Relaxed structures: Nb3Ge

The amount of Sb in Nb3Ge was varied, by putting it in place of one Ge atom in cells of 32 and 16 atoms. In each cell the atoms and the lattice relaxed.

Sb substituting for Ge in Nb3Ge (Pm-3n), 12.5% Sb, relaxed in PBEsol (VASP):
{"group": "Im-3", "cell": {"a": 10.242}, "sites": [["Ge", "6b", 0, 0, 0.5], ["Ge", "8c", 0.25, 0.25, 0.25], ["Nb", "24g", 0, 0.1263, 0.2552], ["Nb", "24g", 0, 0.3754, 0.2492], ["Sb", "2a", 0, 0, 0]]}

Sb substituting for Ge in Nb3Ge (Pm-3n), 25% Sb, relaxed in PBEsol (VASP):
{"group": "Fm-3", "cell": {"a": 10.278}, "sites": [["Ge", "4b", 0, 0, 0.5], ["Ge", "8c", 0.25, 0.25, 0.25], ["Nb", "48h", 0, 0.1256, 0.2555], ["Sb", "4a", 0, 0, 0]]}
